Relaxed structures: Cd3TeO6

Biaxial strain was applied to Cd3TeO6 in the (010) plane. Positive strain is tensile. Indices refer to the conventional cell of the ordered crystal (P21/c). The atoms and the rest of the lattice relaxed, so that the only stress is the imposed one.

Cd3TeO6 (P21/c), relaxed in PBEsol (VASP):
{"group": "P2_1/c", "cell": {"a": 5.516, "b": 5.664, "c": 9.771, "beta": 124.32}, "sites": [["Cd", "2d", 0.5, 0, 0.5], ["Cd", "4e", 0.2457, 0.0473, 0.7586], ["O", "4e", 0.0851, 0.2201, 0.4174], ["O", "4e", 0.2387, 0.6776, 0.4486], ["O", "4e", 0.3444, 0.0746, 0.2228], ["Te", "2a", 0, 0, 0]]}

Cd3TeO6 (P21/c), -3% biaxial strain in the (010) plane, relaxed in PBEsol (VASP):
{"group": "P2_1/c", "cell": {"a": 5.351, "b": 5.829, "c": 9.478, "beta": 124.32}, "sites": [["Cd", "2d", 0.5, 0, 0.5], ["Cd", "4e", 0.235, 0.057, 0.7534], ["O", "4e", 0.0866, 0.2253, 0.4175], ["O", "4e", 0.2406, 0.6761, 0.4466], ["O", "4e", 0.3535, 0.0726, 0.2275], ["Te", "2a", 0, 0, 0]]}

Cd3TeO6 (P21/c), -1.5% biaxial strain in the (010) plane, relaxed in PBEsol (VASP):
{"group": "P2_1/c", "cell": {"a": 5.433, "b": 5.745, "c": 9.625, "beta": 124.32}, "sites": [["Cd", "2d", 0.5, 0, 0.5], ["Cd", "4e", 0.24, 0.0523, 0.756], ["O", "4e", 0.0864, 0.223, 0.4174], ["O", "4e", 0.2386, 0.6775, 0.4472], ["O", "4e", 0.3492, 0.0731, 0.2252], ["Te", "2a", 0, 0, 0]]}

Cd3TeO6 (P21/c), +1.5% biaxial strain in the (010) plane, relaxed in PBEsol (VASP):
{"group": "P2_1/c", "cell": {"a": 5.599, "b": 5.588, "c": 9.918, "beta": 124.32}, "sites": [["Cd", "2d", 0.5, 0, 0.5], ["Cd", "4e", 0.253, 0.5412, 0.2618], ["O", "4e", 0.0824, 0.7167, 0.9174], ["O", "4e", 0.2426, 0.1758, 0.9517], ["O", "4e", 0.3386, 0.5774, 0.7205], ["Te", "2a", 0, 0, 0]]}

Cd3TeO6 (P21/c), +3% biaxial strain in the (010) plane, relaxed in PBEsol (VASP):
{"group": "P2_1/c", "cell": {"a": 5.682, "b": 5.514, "c": 10.065, "beta": 124.32}, "sites": [["Cd", "2d", 0.5, 0, 0.5], ["Cd", "4e", 0.2617, 0.534, 0.2653], ["O", "4e", 0.0787, 0.7128, 0.9175], ["O", "4e", 0.2491, 0.1726, 0.9561], ["O", "4e", 0.3319, 0.5809, 0.7182], ["Te", "2a", 0, 0, 0]]}

Cd3TeO6 (P21/c), +3% biaxial strain in the (010) plane, other dimensions held, relaxed in PBEsol (VASP):
{"group": "P2_1/c", "cell": {"a": 5.682, "b": 5.664, "c": 10.065, "beta": 124.32}, "sites": [["Cd", "2d", 0.5, 0, 0.5], ["Cd", "4e", 0.2635, 0.5331, 0.2677], ["O", "4e", 0.0752, 0.7214, 0.9122], ["O", "4e", 0.2561, 0.1718, 0.9615], ["O", "4e", 0.3302, 0.5881, 0.7175], ["Te", "2a", 0, 0, 0]]}
